Relaxed structures: TiSe2

Sheets with different numbers of (0001) layers were taken from layered TiSe2, stacked as in the bulk. Each sheet stands free in vacuum, and its atoms and in-plane lattice relaxed.

A sheet of TiSe2 (P-3m1), 1 layer, relaxed in PBE+D3(BJ) (VASP):
3
Lattice="3.4788 0 0 -1.7394 3.0127 0 0 0 16.1081" pbc="T T F"
Se 1.739 1.004 6.485
Ti 0 0 8.054
Se 0 2.008 9.623

A sheet of TiSe2 (P-3m1), 2 layers, relaxed in PBE+D3(BJ) (VASP):
6
Lattice="3.477 0 0 -1.7385 3.0112 0 0 0 21.9648" pbc="T T F"
Se 1.739 1.004 6.446
Ti 0 0 8.021
Se 0 2.007 9.576
Se 1.739 1.004 12.389
Ti 0 0 13.944
Se 0 2.007 15.519

A sheet of TiSe2 (P-3m1), 4 layers, relaxed in PBE+D3(BJ) (VASP):
12
Lattice="3.4768 0 0 -1.7384 3.011 0 0 0 33.6782" pbc="T T F"
Se 1.738 1.004 6.404
Ti 0 0 7.98
Se 0 2.007 9.535
Se 1.738 1.004 12.331
Ti 0 0 13.89
Se 0 2.007 15.448
Se 1.738 1.004 18.23
Ti 0 0 19.788
Se 0 2.007 21.347
Se 1.738 1.004 24.143
Ti 0 0 25.698
Se 0 2.007 27.274
